Computed properties of Ag4ZnCdGe2Se6Te2 (Pm)

This crystal was built from Ag2HgGeSe3Te (Cm) by replacing Hg by Zn, then rearranging the Ge and Zn atoms into a pattern of space group Amm2, then replacing 50% of the Zn by Cd in an ordered pattern.

Method
VASP relaxed the cell in r2SCAN, with PBE PAW potentials (Zn, Ge_d, Se, Ag, Cd, Te), a 500 eV cutoff, Gaussian smearing of 0.1 eV. A copy was also relaxed with PBEsol (VASP) and the machine-learned potential PET-OMAD-S.

Computing times, on virtual CPUs of a shared Intel Xeon server
Method | k-points | One run
r2SCAN (VASP) | 5×5×4 | not given
r2SCAN (GPAW) | 5×5×4 | 9.3 min on 8 CPUs
PBEsol (VASP) | 5×5×4 | not given
SCAN+rVV10 (VASP) | 5×5×4 | not given
PET-OMAD-S | n/a | under 1 s on 1 CPU
One run is the wall time to compute the 16-atom cell from scratch, at fixed geometry with those k-points, plus any analysis of its bands, orbitals and charges, which differs between methods.

The density of states is a broadened average over interpolated bands, and can be 20% or more from the value at the Fermi level itself.

Properties
Property | Method and value
Formation energy (eV/atom) | r2SCAN gives −0.278, PBEsol gives −0.181, PET-OMAD-S gives −0.186
Volume per atom (Å³) | r2SCAN gives 27.18, PBEsol gives 26.37, PET-OMAD-S gives 26.32
Bulk modulus (GPa) | PET-OMAD-S gives 49
Density of states within 0.4 eV of E_F (states/eV per atom) | r2SCAN gives 0.26, PBEsol gives 0.30

It has no band gap in r2SCAN, and the states at the Fermi level are mainly Se p, Te p and Ag d.

Stability
At 0 K, PET-OMAD-S finds no imaginary vibration at the zone centre.

Structure
The crystal is monoclinic (Pm). Its primitive cell in POSCAR format:
Ag4ZnCdGe2Se6Te2
1.0
-4.2622 0 6.26
4.2709 0 6.2238
0 8.1656 0
Ge Cd Se Ag Te Zn
2 1 6 4 2 1
Direct
0.5003 0.9691 0
0.976 0.4781 0
0.0138 0.4883 0.5
0.8549 0.8318 0
0.3827 0.3492 0.5
0.8746 0.3599 0.2348
0.3892 0.8732 0.7535
0.8746 0.3599 0.7652
0.3892 0.8732 0.2465
0.5016 0.501 0.741
0.0197 0.9854 0.2227
0.5016 0.501 0.259
0.0197 0.9854 0.7773
0.3578 0.3554 0
0.8765 0.8811 0.5
0.5103 0.0086 0.5